MgAl2Te4 (I422)

MgAl2Te4 was derived from CaAl2Te4 (I422) by replacing Ca by Mg.

How was it computed?
r2SCAN: meta-GGA DFT (VASP), gave the structure
PBEsol: plane-wave DFT (VASP), relaxed for itself
PET-OMAD-S: machine-learned potential, relaxed for itself
TASK: meta-GGA DFT (VASP), at the r2SCAN geometry

Computing times, on virtual CPUs of a shared Intel Xeon server
Method | k-points | One run
r2SCAN (VASP) | 7×7×7 | 4.7 min on 1 CPU
PBEsol (VASP) | 7×7×7 | 89 s on 1 CPU
TASK (VASP) | 7×7×7 | 4.3 min on 1 CPU
TPSS (VASP) | 7×7×7 | 24 min on 1 CPU
HSE06 (VASP) | 4×4×4 | 14 min on 4 CPUs
PET-OMAD-S | n/a | under 1 s on 1 CPU
One run is the wall time to compute the 7-atom cell from scratch, at fixed geometry with those k-points, plus any analysis of its bands, orbitals and charges, which differs between methods.

A machine-learned potential finds that this structure, once disturbed, distorts and gains at least 112 meV per atom. Spin-orbit coupling is left out of the properties listed below, though the crystal holds Te. TASK is a meta-GGA for band gaps, whose exchange depends strongly on the kinetic energy density, with LDA correlation. The density of states is a broadened average over interpolated bands, and can be 20% or more from the value at the Fermi level itself.

Where are the atoms?
The crystal is tetragonal (I422). Its primitive cell in POSCAR format:
MgAl2Te4
1.0
-3.993 3.993 3.3394
3.993 -3.993 3.3394
3.993 3.993 -3.3394
Al Mg Te
2 1 4
Direct
0.5 0 0.5
0 0.5 0.5
0 0 0
0.9297 0.4297 0.8594
0.4297 0.5703 0.5
0.5703 0.0703 0.1406
0.0703 0.9297 0.5

What is known of its stability?
At 0 K, PBEsol finds it unstable, with imaginary vibration at the zone centre (down to 98i cm⁻¹).

What does the calculation predict?
Band gap (eV): r2SCAN gives 0.22, PBEsol gives 0.00, TASK gives 1.50
Formation energy (eV/atom): r2SCAN gives −0.512, PBEsol gives −0.395, PET-OMAD-S gives −0.399
Volume per atom (Å³): r2SCAN gives 30.42, PBEsol gives 28.85, PET-OMAD-S gives 28.57
Density of states at E_F (states/eV per atom): PBEsol gives 0.08
Highest phonon at Γ (cm⁻¹): PBEsol gives 339, PET-OMAD-S gives 333